Monoclinic K2LaAlTe4 from first principles

K2LaAlTe4 was derived from K2LaYTe4 (C2/m; itself made from KLaTe2 by substitution) by replacing Y by Al.

The geometry is from PBEsol (VASP, 450 eV cutoff) under symmetry constraints. Single-point runs followed with vdW-DF-cx (Quantum ESPRESSO). Values from the machine-learned potential MACE-MPA-0+D3(BJ) follow a separate relaxation.

Computing times, on virtual CPUs of a shared server
Method | k-points | One run
PBEsol (VASP) | 5×5×3 | not given
vdW-DF-cx (Quantum ESPRESSO) | 5×5×3 | 10 min on 4 CPUs
MACE-MPA-0+D3(BJ) | n/a | under 1 s on 1 CPU
One run is the wall time to compute the 8-atom cell from scratch, at fixed geometry with those k-points, plus any analysis of its bands, orbitals and charges, which differs between methods.

Spin-orbit coupling is left out of the properties listed below, though the crystal holds Te.

Property | PBEsol | MACE-MPA-0+D3(BJ) | vdW-DF-cx
Band gap (eV) | 0.34 | n/a | 0.43
Formation energy (eV/atom) | −0.982 | −1.015 | n/a
Volume per atom (Å³) | 33.92 | 33.44 | n/a
Bulk modulus (GPa) | 29 | 31 | n/a
Harmonic-mean hole mass (m_e) | 0.28 | n/a | n/a
Shear modulus (GPa) | 16 | 17 | n/a
Debye temperature from elasticity (K) | 189 | 194 | n/a
Highest TO phonon at Γ (cm⁻¹) | 244 | 192 | n/a

In PBEsol the gap is nearly direct; the valence edge is mainly Te p; the conduction edge is mainly La d, Al s and Te p.

At 0 K, PBEsol finds no imaginary vibration at the zone centre.

data_K2LaAlTe4
_symmetry_space_group_name_H-M 'C2/m'
_symmetry_Int_Tables_number 12
_cell_length_a 16.41
_cell_length_b 4.336
_cell_length_c 7.734
_cell_angle_alpha 90
_cell_angle_beta 99.5
_cell_angle_gamma 90
loop_
_atom_site_label
_atom_site_fract_x
_atom_site_fract_y
_atom_site_fract_z
K1 0.7411 0 0.2486
Al1 0 0.5 0.5
Te1 0.393 0 0.1604
Te2 0.0965 0 0.3968
La1 0 0 0

K has 6 Te at 3.46 to 3.54 Å; La has 6 Te at 3.17 to 3.21 Å; Al has 6 Te at 2.87 to 2.91 Å.